Relaxed structures from a DFT study of interstitial Mg in Dy2O3 (Ia-3)

They can include metastable forms and reference structures, such as a clean host or a free molecule. Learned potentials proposed many of the starting structures, and made any amorphous part.

A periodic cell (Dy32MgO48, charge +2), relaxed in DD-RSH-CAM:
81
Lattice="0 0 -10.5989 0 10.5989 0 10.5989 0 0" pbc="T T T"
Dy 0.016 5.293 -10.562
O 3.806 1.383 -9.565
O 6.764 3.939 -9.598
O 1.517 6.673 -9.53
O 8.942 9.19 -9.388
O 9.53 1.516 -9.224
O 1.059 3.796 -9.209
O 6.509 6.955 -9.189
O 4.207 9.092 -9.246
O 6.651 1.091 -9.093
O 3.932 4.293 -9.119
O 1.359 9.598 -9.133
O 9.188 6.511 -8.94
Dy 5.26 2.666 -8.302
Dy 0.167 7.972 -8.256
Dy 2.982 0.028 -7.97
Dy 7.641 5.131 -7.973
Dy 8.256 0.167 -7.924
Dy 2.317 5.269 -7.927
Mg 7.948 7.949 -7.949
Dy 0.039 2.631 -7.595
Dy 5.131 7.923 -7.642
O 6.71 9.384 -6.958
O 1.366 1.005 -6.778
O 9.246 4.207 -6.804
O 3.939 6.298 -6.764
O 4.24 1.5 -6.688
O 6.367 3.781 -6.673
O 1.092 6.803 -6.651
O 9.39 8.942 -6.707
O 6.954 6.705 -6.507
O 3.782 9.223 -6.368
O 9.133 1.359 -6.299
O 1.492 3.914 -6.332
Dy 5.283 0.004 -5.335
Dy 2.644 2.298 -5.29
Dy 7.97 2.981 -5.269
Dy -0.001 5.298 -5.299
Dy 5.337 5.284 -5.294
Dy 2.667 7.594 -5.258
Dy 0.005 10.561 -5.284
Dy 7.924 8.256 -5.131
O 6.778 1.366 -4.294
O 3.835 3.93 -4.277
O 9.094 6.65 -4.207
O 1.502 9.208 -4.24
O 1.021 1.463 -3.93
O 9.566 3.806 -3.915
O 4.293 6.778 -3.932
O 6.299 9.132 -3.939
O 3.932 1.019 -3.835
O 6.688 4.24 -3.796
O 1.383 6.33 -3.806
O 9.224 9.529 -3.781
Dy 5.291 2.643 -3
Dy 0.029 7.926 -2.982
Dy 7.595 0.038 -2.667
Dy 3 5.29 -2.655
Dy 2.299 0.007 -2.644
Dy 8.302 5.259 -2.632
Dy 0.007 2.653 -2.299
Dy 5.269 7.97 -2.317
O 9.209 1.058 -1.501
O 1.367 4.277 -1.463
O 6.674 6.367 -1.516
O 3.915 9.565 -1.492
O 6.331 1.491 -1.383
O 4.278 3.834 -1.367
O 9.598 6.764 -1.358
O 1.005 9.118 -1.366
O 3.797 6.688 -1.058
O 6.804 9.245 -1.091
O 1.463 1.367 -1.02
O 9.119 3.932 -1.004
Dy 7.973 7.64 -0.166
Dy 10.561 0.014 -0.004
Dy 7.927 2.316 -0.029
Dy 2.655 2.999 -0.008
Dy 5.294 5.335 -0.015
Dy 2.632 8.302 -0.04
Dy 5.299 10.597 0.001

A periodic cell (Dy32MgO48), relaxed in DD-RSH-CAM:
81
Lattice="0 0 -10.5989 0 10.5989 0 10.5989 0 0" pbc="T T T"
Dy 5.242 0.018 -10.578
Dy 7.931 2.311 -10.597
Dy 0.007 5.23 -10.576
Dy 5.344 5.293 -10.581
Dy 2.677 8.276 -10.585
O 3.766 1.372 -9.488
O 6.811 3.92 -9.518
O 1.506 6.647 -9.535
O 9.082 9.198 -9.416
O 9.528 1.47 -9.252
O 1.091 3.77 -9.227
O 6.35 6.787 -9.209
O 4.225 9.103 -9.19
O 6.655 1.038 -9.075
O 3.935 4.251 -9.093
O 9.247 6.321 -9.13
O 1.358 9.534 -9.133
Dy 0.005 7.931 -8.374
Dy 5.299 2.645 -8.274
Dy 2.343 5.291 -7.966
Dy 7.64 5.316 -7.952
Dy 8.262 10.595 -7.955
Dy 2.955 10.574 -7.926
Dy 0.003 2.631 -7.677
Dy 5.312 7.941 -7.631
O 1.358 1.068 -6.793
O 9.274 4.236 -6.793
O 3.93 6.339 -6.778
O 6.684 9.535 -6.77
O 4.261 1.486 -6.657
O 6.36 3.793 -6.668
O 1.011 6.856 -6.599
O 9.639 9.009 -6.592
O 9.073 1.392 -6.403
O 1.558 3.901 -6.391
O 6.788 6.655 -6.32
O 3.831 9.228 -6.305
Mg 0.035 7.933 -5.361
Dy 5.327 0.033 -5.269
Dy 10.533 0.197 -5.275
Dy 2.699 2.305 -5.302
Dy 7.931 2.973 -5.303
Dy 5.324 5.25 -5.289
Dy 0.115 5.099 -5.233
Dy 2.824 7.564 -5.232
Dy 7.795 8.312 -5.246
O 9.321 6.796 -4.409
O 1.299 9.122 -4.413
O 6.829 1.361 -4.245
O 3.828 3.902 -4.24
O 9.18 9.62 -3.97
O 1.074 1.52 -3.927
O 9.556 3.771 -3.921
O 1.465 6.283 -3.89
O 4.341 6.751 -3.888
O 6.279 9.113 -3.868
O 3.932 1.033 -3.795
O 6.7 4.243 -3.803
Dy 5.344 2.613 -2.967
Dy 8.329 5.295 -2.662
Dy 10.342 8.152 -2.662
Dy 2.309 10.57 -2.672
Dy 3.004 5.279 -2.627
Dy 7.669 10.453 -2.494
Dy 0.014 2.641 -2.276
Dy 5.314 7.927 -2.236
O 9.215 1.137 -1.509
O 1.395 4.222 -1.482
O 6.717 6.303 -1.492
O 3.904 9.555 -1.503
O 4.284 3.772 -1.353
O 9.632 6.604 -1.382
O 1.171 9.095 -1.385
O 6.342 1.461 -1.339
O 1.51 1.324 -1.086
O 9.084 3.917 -1.059
O 3.822 6.648 -1.019
O 6.622 9.192 -0.894
Dy 8.031 7.668 -0.1
Dy 10.498 10.515 -0.077
Dy 2.669 2.948 -0.007

A periodic cell (Dy32MgO48, charge -2), relaxed in DD-RSH-CAM:
81
Lattice="0 0 -10.5989 0 10.5989 0 10.5989 0 0" pbc="T T T"
Dy 5.227 0.026 -10.552
Dy 7.96 2.309 -10.589
Dy 0.01 5.279 -10.568
Dy 2.659 8.316 -10.585
O 3.517 1.386 -9.51
O 6.793 3.924 -9.547
O 1.531 6.665 -9.546
Mg 1.314 1.216 -9.384
O 9.079 9.189 -9.444
O 9.734 1.448 -9.284
O 1.12 3.596 -9.255
O 1.35 9.81 -9.324
O 3.946 4.276 -9.155
O 6.36 6.817 -9.231
O 4.243 9.107 -9.156
O 6.646 1.087 -9.073
O 9.264 6.294 -9.115
Dy 5.241 2.643 -8.263
Dy 0.163 8.085 -8.206
Dy 7.612 5.348 -7.98
Dy 8.3 0.002 -7.945
Dy 2.302 5.284 -7.935
Dy 2.999 10.33 -7.708
Dy 5.336 7.924 -7.583
Dy 10.479 2.785 -7.537
O 1.39 1.219 -7.129
O 3.901 6.306 -6.815
O 6.695 9.579 -6.796
O 6.298 3.782 -6.681
O 9.146 4.321 -6.72
O 0.941 6.627 -6.704
O 9.478 9.094 -6.716
O 4.264 1.429 -6.637
O 9.124 1.405 -6.389
O 1.454 3.924 -6.318
O 6.787 6.664 -6.349
O 4.033 9.137 -6.153
Dy 0.141 10.502 -5.468
Dy 2.505 7.694 -5.406
Dy 2.668 2.329 -5.329
Dy 7.927 2.976 -5.276
Dy 5.285 5.331 -5.29
Dy 7.958 8.307 -5.309
Dy 5.384 0.012 -5.236
Dy 10.583 5.325 -5.226
O 3.796 3.923 -4.28
O 6.842 1.379 -4.209
O 9.057 6.679 -4.233
O 1.499 9.255 -4.145
O 1.094 1.51 -3.974
O 9.245 9.649 -4.02
O 9.531 3.778 -3.903
O 4.268 6.809 -3.935
O 6.383 9.088 -3.883
O 3.941 1.066 -3.779
O 6.668 4.255 -3.817
O 1.352 6.364 -3.816
Dy 5.35 2.631 -2.993
Dy 10.449 8.059 -2.941
Dy 2.991 5.385 -2.719
Dy 2.308 0.018 -2.628
Dy 8.3 5.284 -2.636
Dy 7.683 10.437 -2.551
Dy 0.011 2.651 -2.315
Dy 5.282 7.97 -2.298
O 9.171 1.169 -1.561
O 1.415 4.256 -1.529
O 6.698 6.367 -1.52
O 3.911 9.598 -1.47
O 4.351 3.894 -1.442
O 9.659 6.606 -1.391
O 1.157 9.038 -1.417
O 6.317 1.503 -1.313
O 9.117 3.902 -1.013
O 3.811 6.694 -1.043
O 1.428 1.376 -0.902
O 6.609 9.225 -0.909
Dy 10.275 10.278 -0.335
Dy 2.783 3.127 -0.138
Dy 8.076 7.666 -0.125
Dy 5.361 5.371 -0.002

A periodic cell (Dy32MgO48, charge +1, net moment 1 μB), relaxed in DD-RSH-CAM:
81
Lattice="0 0 -10.5989 0 10.5989 0 10.5989 0 0" pbc="T T T"
Dy 5.296 5.384 -10.567
Dy 7.923 7.648 -10.576
Dy 2.686 8.316 -10.583
Mg 0.009 2.691 -10.395
O 6.784 3.968 -9.559
O 3.822 1.394 -9.496
O 1.561 6.71 -9.492
O 9.053 9.242 -9.483
O 9.584 1.587 -9.252
O 0.984 3.788 -9.239
O 6.378 6.836 -9.202
O 4.255 9.13 -9.231
O 6.68 1.08 -9.107
O 3.918 4.257 -9.124
O 9.275 6.379 -9.113
O 1.333 9.568 -9.116
Dy 5.298 2.677 -8.264
Dy 0.01 7.973 -8.231
Dy 2.975 0.017 -7.956
Dy 8.276 0.035 -7.911
Dy 2.329 5.292 -7.927
Dy 7.639 5.322 -7.949
Dy 5.303 7.968 -7.606
Dy 10.594 2.676 -7.453
O 1.377 1.057 -6.764
O 3.934 6.344 -6.794
O 6.696 9.558 -6.808
O 4.264 1.508 -6.683
O 6.355 3.832 -6.668
O 9.22 4.289 -6.743
O 1.056 6.813 -6.644
O 9.562 9.126 -6.643
O 3.805 9.233 -6.371
O 9.113 1.396 -6.304
O 1.482 3.944 -6.317
O 6.815 6.686 -6.346
Dy 2.69 2.306 -5.306
Dy 7.902 3.021 -5.271
Dy 5.323 5.32 -5.281
Dy 10.594 5.358 -5.283
Dy 2.673 7.641 -5.286
Dy 7.948 8.297 -5.287
Dy 0.037 10.577 -5.28
Dy 5.305 10.597 -5.322
O 6.775 1.387 -4.259
O 3.808 3.934 -4.267
O 9.082 6.683 -4.199
O 1.541 9.262 -4.213
O 3.913 0.985 -3.899
O 1.085 1.496 -3.915
O 9.518 3.855 -3.905
O 4.267 6.811 -3.928
O 6.359 9.114 -3.935
O 6.681 4.275 -3.761
O 1.373 6.368 -3.786
O 9.246 9.576 -3.789
Dy 5.218 2.607 -2.976
Dy 0.026 7.988 -3.008
Dy 7.609 0.023 -2.67
Dy 3.018 5.322 -2.665
Dy 2.372 0.104 -2.563
Dy 8.29 5.322 -2.611
Dy 0.014 2.672 -2.479
Dy 5.316 7.966 -2.318
O 9.218 1.124 -1.505
O 1.4 4.222 -1.491
O 6.698 6.378 -1.469
O 3.927 9.519 -1.507
O 6.354 1.505 -1.4
O 4.386 3.958 -1.403
O 9.559 6.853 -1.366
O 1.066 9.123 -1.371
O 6.805 9.265 -1.051
O 3.791 6.705 -1.045
O 1.22 1.514 -0.774
O 9.322 3.849 -0.827
Dy 2.881 2.96 -0.136
Dy 10.501 10.426 -0.052
Dy 5.241 0.047 -0.049
Dy 7.795 2.319 -0.014
Dy 0.11 5.524 -0.043

A periodic cell (Dy32MgO48, charge -1, net moment 1 μB), relaxed in DD-RSH-CAM:
81
Lattice="0 0 -10.5989 0 10.5989 0 10.5989 0 0" pbc="T T T"
Dy 7.968 2.314 -10.584
Dy 0.037 5.268 -10.578
Dy 5.349 5.375 -10.597
O 6.809 3.934 -9.541
O 1.536 6.668 -9.53
O 9.066 9.177 -9.463
Mg 1.299 1.283 -9.359
O 3.479 1.371 -9.419
O 9.73 1.423 -9.26
O 1.11 3.553 -9.251
O 1.322 9.808 -9.275
O 3.949 4.255 -9.182
O 6.406 6.831 -9.235
O 4.236 9.111 -9.187
O 6.639 1.086 -9.094
O 9.286 6.318 -9.091
Dy 5.251 2.649 -8.271
Dy 0.098 8.026 -8.246
Dy 8.296 0.004 -7.95
Dy 2.315 5.248 -7.956
Dy 7.614 5.333 -7.961
Dy 3.029 10.39 -7.76
Dy 5.345 7.926 -7.606
Dy 10.468 2.776 -7.511
O 1.362 1.171 -7.063
O 3.914 6.303 -6.837
O 6.712 9.548 -6.813
O 4.27 1.429 -6.669
O 6.304 3.783 -6.676
O 9.148 4.321 -6.708
O 0.991 6.68 -6.691
O 9.53 9.106 -6.698
O 9.097 1.397 -6.354
O 1.443 3.925 -6.328
O 6.791 6.66 -6.343
O 3.992 9.138 -6.223
Dy 2.574 7.655 -5.359
Dy 0.099 10.545 -5.394
Dy 2.665 2.31 -5.335
Dy 5.289 5.305 -5.286
Dy 7.969 8.293 -5.312
Dy 5.378 10.595 -5.276
Dy 7.901 2.984 -5.242
Dy 10.587 5.322 -5.239
O 3.774 3.916 -4.285
O 6.811 1.362 -4.2
O 9.073 6.678 -4.22
O 1.525 9.265 -4.194
O 1.075 1.518 -3.95
O 4.246 6.816 -3.956
O 3.923 0.996 -3.904
O 9.533 3.792 -3.898
O 6.395 9.079 -3.91
O 9.256 9.62 -3.943
O 6.648 4.249 -3.791
O 1.353 6.387 -3.808
Dy 5.246 2.58 -2.951
Dy 10.542 8.013 -2.975
Dy 3.007 5.376 -2.7
Dy 2.352 0.091 -2.578
Dy 8.287 5.281 -2.628
Dy 7.639 10.521 -2.602
Dy 0.008 2.655 -2.299
Dy 5.289 7.971 -2.312
O 9.175 1.138 -1.563
O 4.397 4.002 -1.46
O 1.43 4.25 -1.524
O 6.703 6.393 -1.514
O 3.908 9.534 -1.492
O 9.638 6.677 -1.365
O 1.127 9.059 -1.419
O 6.399 1.513 -1.341
O 9.132 3.919 -1.007
O 3.809 6.71 -1.041
O 6.661 9.258 -0.966
O 1.318 1.35 -0.821
Dy 10.296 10.305 -0.307
Dy 2.848 3.046 -0.224
Dy 8.015 7.641 -0.068
Dy 5.18 0.094 -0.039
Dy 2.659 8.315 0

A periodic cell (Dy32MgO48), relaxed in HSE06:
81
Lattice="0 0 -10.5989 0 10.5989 0 10.5989 0 0" pbc="T T T"
Dy 7.899 7.603 -10.596
Dy 2.668 8.273 -10.596
Mg 10.564 2.632 -10.537
O 3.809 1.355 -9.579
O 6.769 3.929 -9.595
O 1.53 6.692 -9.496
O 9.036 9.199 -9.508
O 9.581 1.548 -9.288
O 0.968 3.717 -9.296
O 6.335 6.788 -9.241
O 4.24 9.089 -9.23
O 6.666 1.036 -9.119
O 3.918 4.238 -9.127
O 9.244 6.364 -9.102
O 1.323 9.539 -9.104
Dy 5.287 2.641 -8.268
Dy 10.597 7.931 -8.221
Dy 7.643 5.275 -7.974
Dy 2.959 0.017 -7.946
Dy 2.337 5.296 -7.942
Dy 8.254 10.588 -7.929
Dy 5.299 7.945 -7.623
Dy 10.594 2.631 -7.52
O 1.352 1.019 -6.769
O 9.241 4.237 -6.768
O 3.946 6.335 -6.824
O 6.66 9.553 -6.805
O 4.248 1.491 -6.686
O 6.37 3.801 -6.707
O 9.51 9.065 -6.668
O 1.07 6.773 -6.644
O 1.518 3.9 -6.473
O 9.09 1.345 -6.357
O 6.837 6.67 -6.408
O 3.784 9.22 -6.378
Dy 7.92 2.977 -5.315
Dy 5.358 5.318 -5.32
Dy 2.668 7.609 -5.3
Dy 7.928 8.248 -5.291
Dy 10.592 10.527 -5.323
Dy 5.253 10.592 -5.317
Dy 2.567 2.366 -5.197
Dy 0.099 5.217 -5.224
O 3.972 3.893 -4.409
O 6.777 1.348 -4.284
O 9.086 6.623 -4.216
O 1.518 9.216 -4.242
O 4.26 6.761 -3.96
O 0.966 1.309 -3.92
O 9.431 3.795 -3.918
O 6.311 9.07 -3.947
O 3.881 1.001 -3.806
O 6.693 4.259 -3.796
O 1.382 6.428 -3.789
O 9.205 9.524 -3.815
Dy 5.285 2.627 -3.067
Dy 10.585 7.939 -3.025
Dy 2.933 5.153 -2.807
Dy 7.595 10.579 -2.672
Dy 0.266 2.862 -2.641
Dy 8.29 5.27 -2.628
Dy 2.268 10.594 -2.636
Dy 5.254 7.913 -2.332
O 6.665 6.332 -1.508
O 3.9 9.545 -1.5
O 9.134 0.983 -1.414
O 6.251 1.452 -1.411
O 4.325 3.813 -1.434
O 9.526 6.824 -1.372
O 1.041 9.065 -1.38
O 1.424 4.326 -1.335
O 3.766 6.657 -1.055
O 6.773 9.203 -1.058
O 1.293 1.488 -0.896
O 9.289 3.833 -0.89
Dy 7.771 2.263 -0.07
Dy 2.811 3.015 -0.055
Dy 10.48 10.393 -0.07
Dy 5.272 5.334 -0.031
Dy 0.068 5.502 -0.026
Dy 5.273 10.548 -0.011

A periodic cell (Dy32MgO48), relaxed in DD-RSH-CAM:
81
Lattice="0 0 -10.5989 0 10.5989 0 10.5989 0 0" pbc="T T T"
Dy 7.899 7.599 -10.595
Mg 10.564 2.635 -10.536
O 3.814 1.354 -9.578
O 6.769 3.926 -9.594
O 1.525 6.692 -9.496
O 9.039 9.198 -9.507
O 9.587 1.556 -9.298
O 0.961 3.711 -9.305
O 6.335 6.785 -9.239
O 4.238 9.093 -9.229
O 6.669 1.037 -9.122
O 3.92 4.239 -9.127
O 9.244 6.367 -9.104
O 1.327 9.536 -9.102
Dy 5.285 2.641 -8.267
Dy 10.597 7.932 -8.219
Dy 7.643 5.275 -7.973
Dy 2.96 0.02 -7.944
Dy 2.341 5.298 -7.941
Dy 8.254 10.584 -7.929
Dy 5.299 7.945 -7.621
Dy 10.595 2.632 -7.521
O 1.351 1.021 -6.766
O 9.239 4.231 -6.766
O 3.944 6.338 -6.821
O 6.662 9.551 -6.802
O 4.254 1.484 -6.689
O 6.37 3.805 -6.71
O 9.508 9.068 -6.667
O 1.076 6.773 -6.647
O 1.517 3.901 -6.481
O 9.091 1.346 -6.362
O 6.831 6.669 -6.408
O 3.788 9.22 -6.379
Dy 7.916 2.977 -5.315
Dy 5.351 5.315 -5.318
Dy 2.669 7.61 -5.297
Dy 7.927 8.247 -5.29
Dy 10.593 10.529 -5.321
Dy 5.253 10.591 -5.313
Dy 2.572 2.365 -5.207
Dy 0.098 5.22 -5.227
O 3.967 3.893 -4.402
O 6.775 1.347 -4.282
O 9.088 6.626 -4.214
O 1.515 9.215 -4.244
O 4.259 6.76 -3.959
O 0.97 1.308 -3.92
O 9.425 3.798 -3.92
O 6.313 9.071 -3.944
O 3.879 1.006 -3.806
O 6.691 4.259 -3.799
O 1.383 6.431 -3.791
O 9.204 9.521 -3.817
Dy 5.287 2.63 -3.065
Dy 10.587 7.938 -3.026
Dy 2.935 5.163 -2.8
Dy 7.596 10.58 -2.673
Dy 0.251 2.853 -2.64
Dy 8.288 5.272 -2.634
Dy 2.268 10.589 -2.643
Dy 5.253 7.911 -2.332
O 6.667 6.333 -1.506
O 3.897 9.543 -1.498
O 9.138 0.982 -1.414
O 6.258 1.45 -1.413
O 4.319 3.814 -1.433
O 9.525 6.818 -1.374
O 1.04 9.071 -1.38
O 1.421 4.317 -1.335
O 6.771 9.2 -1.06
O 3.772 6.663 -1.047
O 1.281 1.498 -0.889
O 9.301 3.824 -0.888
Dy 7.777 2.264 -0.071
Dy 10.485 10.398 -0.064
Dy 2.809 3.015 -0.049
Dy 5.276 5.331 -0.033
Dy 0.069 5.497 -0.028
Dy 2.664 8.275 0.001
Dy 5.272 10.55 -0.015
